Relaxed structures: Hf3Cu4Si2

Films of Hf3Cu4Si2 with (10-10) faces were cut to different thicknesses. Each has the bulk's composition, and bare surfaces. The in-plane lattice was held at the bulk's, and all atoms relaxed.

The (10-10) surface of Hf3Cu4Si2 (P-62m), 5.4 Å film, relaxed in r2SCAN:
9
Lattice="6.2615 0 0 0 3.962 0 0 0 17.4646" pbc="T T F"
Hf 4.488 0 6.623
Si 6.249 1.981 6.835
Cu 2.342 1.981 7.467
Hf 0.523 0 8.732
Cu 3.119 0 8.732
Cu 4.637 1.981 8.732
Cu 2.342 1.981 9.998
Si 6.249 1.981 10.629
Hf 4.488 0 10.841

The (10-10) surface of Hf3Cu4Si2 (P-62m), 5.4 Å film, relaxed in PBEsol:
9
Lattice="6.2298 0 0 0 3.9425 0 0 0 17.4646" pbc="T T F"
Hf 4.459 0 6.627
Si 6.223 1.971 6.844
Cu 2.33 1.971 7.47
Hf 0.517 0 8.732
Cu 3.105 0 8.732
Cu 4.618 1.971 8.732
Cu 2.33 1.971 9.995
Si 6.223 1.971 10.621
Hf 4.459 0 10.837

The (10-10) surface of Hf3Cu4Si2 (P-62m), 10.8 Å film, relaxed in r2SCAN:
18
Lattice="6.2615 0 0 0 3.962 0 0 0 22.8597" pbc="T T F"
Hf 4.409 0 6.671
Si 6.193 1.981 6.77
Cu 2.285 1.981 7.582
Hf 0.533 0 8.581
Cu 4.657 1.981 8.727
Cu 3.124 0 8.817
Cu 2.42 1.981 10.124
Si 0.05 1.981 10.465
Hf 4.505 0 11.017
Hf 1.374 0 11.843
Si 3.181 1.981 12.395
Cu 5.551 1.981 12.736
Cu 6.255 0 14.043
Cu 1.526 1.981 14.133
Hf 3.664 0 14.279
Cu 5.415 1.981 15.278
Si 3.062 1.981 16.09
Hf 1.279 0 16.188

The (10-10) surface of Hf3Cu4Si2 (P-62m), 10.8 Å film, relaxed in PBEsol:
18
Lattice="6.2298 0 0 0 3.9425 0 0 0 22.8597" pbc="T T F"
Hf 4.382 0 6.686
Si 6.171 1.971 6.791
Cu 2.279 1.971 7.59
Hf 0.528 0 8.601
Cu 4.632 1.971 8.734
Cu 3.11 0 8.832
Cu 2.408 1.971 10.126
Si 0.046 1.971 10.469
Hf 4.478 0 11.023
Hf 1.363 0 11.837
Si 3.161 1.971 12.39
Cu 5.523 1.971 12.734
Cu 6.225 0 14.028
Cu 1.517 1.971 14.125
Hf 3.643 0 14.259
Cu 5.394 1.971 15.27
Si 3.057 1.971 16.068
Hf 1.267 0 16.174

The (10-10) surface of Hf3Cu4Si2 (P-62m), 16.2 Å film, relaxed in r2SCAN:
27
Lattice="6.2615 0 0 0 3.962 0 0 0 28.2548" pbc="T T F"
Hf 4.4 0 6.65
Si 6.18 1.981 6.759
Cu 2.268 1.981 7.556
Hf 0.515 0 8.574
Cu 4.64 1.981 8.714
Cu 3.101 0 8.784
Cu 2.388 1.981 10.096
Si 0.029 1.981 10.471
Hf 4.483 0 10.972
Hf 1.323 0 11.864
Si 3.166 1.981 12.335
Cu 5.537 1.981 12.786
Cu 0.046 0 14.127
Hf 3.71 0 14.127
Cu 1.58 1.981 14.127
Cu 5.537 1.981 15.469
Si 3.166 1.981 15.92
Hf 1.323 0 16.391
Hf 4.483 0 17.283
Si 0.029 1.981 17.784
Cu 2.388 1.981 18.158
Cu 3.101 0 19.471
Cu 4.64 1.981 19.541
Hf 0.515 0 19.681
Cu 2.268 1.981 20.698
Si 6.18 1.981 21.496
Hf 4.4 0 21.605

The (10-10) surface of Hf3Cu4Si2 (P-62m), 16.2 Å film, relaxed in PBEsol:
27
Lattice="6.2298 0 0 0 3.9425 0 0 0 28.2548" pbc="T T F"
Hf 4.374 0 6.679
Si 6.158 1.971 6.794
Cu 2.262 1.971 7.579
Hf 0.51 0 8.607
Cu 4.616 1.971 8.736
Cu 3.088 0 8.813
Cu 2.376 1.971 10.112
Si 0.026 1.971 10.489
Hf 4.46 0 10.992
Hf 1.315 0 11.873
Si 3.149 1.971 12.344
Cu 5.51 1.971 12.796
Cu 0.044 0 14.127
Hf 3.688 0 14.127
Cu 1.567 1.971 14.127
Cu 5.51 1.971 15.459
Si 3.149 1.971 15.911
Hf 1.315 0 16.381
Hf 4.46 0 17.263
Si 0.026 1.971 17.766
Cu 2.376 1.971 18.143
Cu 3.088 0 19.441
Cu 4.616 1.971 19.519
Hf 0.51 0 19.648
Cu 2.262 1.971 20.675
Si 6.158 1.971 21.46
Hf 4.374 0 21.576

The (10-10) surface of Hf3Cu4Si2 (P-62m), 21.6 Å film, relaxed in r2SCAN:
36
Lattice="6.2615 0 0 0 3.962 0 0 0 33.65" pbc="T T F"
Hf 4.392 0 6.639
Si 6.171 1.981 6.744
Cu 2.259 1.981 7.546
Hf 0.506 0 8.558
Cu 4.633 1.981 8.701
Cu 3.094 0 8.774
Cu 2.385 1.981 10.085
Si 0.024 1.981 10.455
Hf 4.482 0 10.963
Hf 1.327 0 11.84
Si 3.164 1.981 12.324
Cu 5.53 1.981 12.768
Cu 0.03 0 14.092
Hf 3.7 0 14.123
Cu 1.568 1.981 14.109
Cu 5.511 1.981 15.447
Si 3.146 1.981 15.923
Hf 1.304 0 16.346
Hf 4.435 0 17.304
Si 0.015 1.981 17.727
Cu 2.38 1.981 18.203
Hf 0.569 0 19.527
Cu 4.698 1.981 19.541
Cu 3.161 0 19.558
Cu 2.399 1.981 20.882
Si 0.033 1.981 21.326
Hf 4.458 0 21.81
Hf 1.351 0 22.687
Si 3.155 1.981 23.195
Cu 5.516 1.981 23.565
Cu 6.224 0 24.876
Cu 1.502 1.981 24.949
Hf 3.636 0 25.092
Cu 5.389 1.981 26.104
Si 3.04 1.981 26.906
Hf 1.261 0 27.011

The (10-10) surface of Hf3Cu4Si2 (P-62m), 21.6 Å film, relaxed in PBEsol:
36
Lattice="6.2298 0 0 0 3.9425 0 0 0 33.65" pbc="T T F"
Hf 4.365 0 6.682
Si 6.15 1.971 6.794
Cu 2.254 1.971 7.583
Hf 0.501 0 8.606
Cu 4.609 1.971 8.737
Cu 3.081 0 8.818
Cu 2.374 1.971 10.115
Si 0.022 1.971 10.487
Hf 4.458 0 10.997
Hf 1.319 0 11.865
Si 3.147 1.971 12.347
Cu 5.504 1.971 12.791
Cu 0.028 0 14.107
Hf 3.678 0 14.136
Cu 1.555 1.971 14.123
Cu 5.483 1.971 15.45
Si 3.129 1.971 15.928
Hf 1.297 0 16.35
Hf 4.412 0 17.3
Si 0.014 1.971 17.722
Cu 2.368 1.971 18.2
Hf 0.563 0 19.513
Cu 3.143 0 19.543
Cu 4.67 1.971 19.527
Cu 2.389 1.971 20.859
Si 0.032 1.971 21.303
Hf 4.434 0 21.785
Hf 1.344 0 22.653
Si 3.137 1.971 23.163
Cu 5.489 1.971 23.535
Cu 6.196 0 24.832
Cu 1.494 1.971 24.913
Hf 3.616 0 25.044
Cu 5.368 1.971 26.067
Si 3.035 1.971 26.856
Hf 1.25 0 26.968
